Relaxed structures: In5P4Sb

A uniaxial stress strained In5P4Sb along [001]. Positive strain is tensile. The atoms and the rest of the lattice relaxed, so that the only stress is the imposed one.

In5P4Sb (I-4m2), -1.5% uniaxial strain along [001], relaxed in r2SCAN (VASP):
{"group": "I-4m2", "cell": {"a": 4.293, "c": 29.667}, "sites": [["In", "2a", 0, 0, 0], ["In", "4e", 0, 0, 0.1913], ["In", "4e", 0, 0, 0.4046], ["P", "4f", 0, 0.5, 0.1433], ["P", "4f", 0, 0.5, 0.5477], ["Sb", "2d", 0, 0.5, 0.75]]}

In5P4Sb (I-4m2), -1.5% uniaxial strain along [001], relaxed in PBEsol (VASP):
{"group": "I-4m2", "cell": {"a": 4.274, "c": 29.517}, "sites": [["In", "2a", 0, 0, 0], ["In", "4e", 0, 0, 0.1913], ["In", "4e", 0, 0, 0.4046], ["P", "4f", 0, 0.5, 0.1433], ["P", "4f", 0, 0.5, 0.5477], ["Sb", "2d", 0, 0.5, 0.75]]}

In5P4Sb (I-4m2), -0.75% uniaxial strain along [001], relaxed in r2SCAN (VASP):
{"group": "I-4m2", "cell": {"a": 4.281, "c": 29.893}, "sites": [["In", "2a", 0, 0, 0], ["In", "4e", 0, 0, 0.1914], ["In", "4e", 0, 0, 0.4045], ["P", "4f", 0, 0.5, 0.1434], ["P", "4f", 0, 0.5, 0.5477], ["Sb", "2d", 0, 0.5, 0.75]]}

In5P4Sb (I-4m2), -0.75% uniaxial strain along [001], relaxed in PBEsol (VASP):
{"group": "I-4m2", "cell": {"a": 4.263, "c": 29.742}, "sites": [["In", "2a", 0, 0, 0], ["In", "4e", 0, 0, 0.1913], ["In", "4e", 0, 0, 0.4045], ["P", "4f", 0, 0.5, 0.1434], ["P", "4f", 0, 0.5, 0.5478], ["Sb", "2d", 0, 0.5, 0.75]]}

In5P4Sb (I-4m2), +0.75% uniaxial strain along [001], relaxed in r2SCAN (VASP):
{"group": "I-4m2", "cell": {"a": 4.259, "c": 30.345}, "sites": [["In", "2a", 0, 0, 0], ["In", "4e", 0, 0, 0.1915], ["In", "4e", 0, 0, 0.4044], ["P", "4f", 0, 0.5, 0.1435], ["P", "4f", 0, 0.5, 0.5478], ["Sb", "2d", 0, 0.5, 0.75]]}

In5P4Sb (I-4m2), +0.75% uniaxial strain along [001], relaxed in PBEsol (VASP):
{"group": "I-4m2", "cell": {"a": 4.242, "c": 30.192}, "sites": [["In", "2a", 0, 0, 0], ["In", "4e", 0, 0, 0.1914], ["In", "4e", 0, 0, 0.4044], ["P", "4f", 0, 0.5, 0.1435], ["P", "4f", 0, 0.5, 0.5478], ["Sb", "2d", 0, 0.5, 0.75]]}

In5P4Sb (I-4m2), +1.5% uniaxial strain along [001], relaxed in r2SCAN (VASP):
{"group": "I-4m2", "cell": {"a": 4.248, "c": 30.571}, "sites": [["In", "2a", 0, 0, 0], ["In", "4e", 0, 0, 0.1916], ["In", "4e", 0, 0, 0.4044], ["P", "4f", 0, 0.5, 0.1436], ["P", "4f", 0, 0.5, 0.5478], ["Sb", "2d", 0, 0.5, 0.75]]}

In5P4Sb (I-4m2), +1.5% uniaxial strain along [001], relaxed in PBEsol (VASP):
{"group": "I-4m2", "cell": {"a": 4.23, "c": 30.416}, "sites": [["In", "2a", 0, 0, 0], ["In", "4e", 0, 0, 0.1915], ["In", "4e", 0, 0, 0.4044], ["P", "4f", 0, 0.5, 0.1436], ["P", "4f", 0, 0.5, 0.5478], ["Sb", "2d", 0, 0.5, 0.75]]}

In5P4Sb (I-4m2), +1.5% uniaxial strain along [001], other dimensions held, relaxed in r2SCAN (VASP):
{"group": "I-4m2", "cell": {"a": 4.27, "c": 30.571}, "sites": [["In", "2a", 0, 0, 0], ["In", "4e", 0, 0, 0.1916], ["In", "4e", 0, 0, 0.4044], ["P", "4f", 0, 0.5, 0.1435], ["P", "4f", 0, 0.5, 0.5478], ["Sb", "2d", 0, 0.5, 0.75]]}

In5P4Sb (I-4m2), +1.5% uniaxial strain along [001], other dimensions held, relaxed in PBEsol (VASP):
{"group": "I-4m2", "cell": {"a": 4.251, "c": 30.416}, "sites": [["In", "2a", 0, 0, 0], ["In", "4e", 0, 0, 0.1915], ["In", "4e", 0, 0, 0.4044], ["P", "4f", 0, 0.5, 0.1435], ["P", "4f", 0, 0.5, 0.5478], ["Sb", "2d", 0, 0.5, 0.75]]}
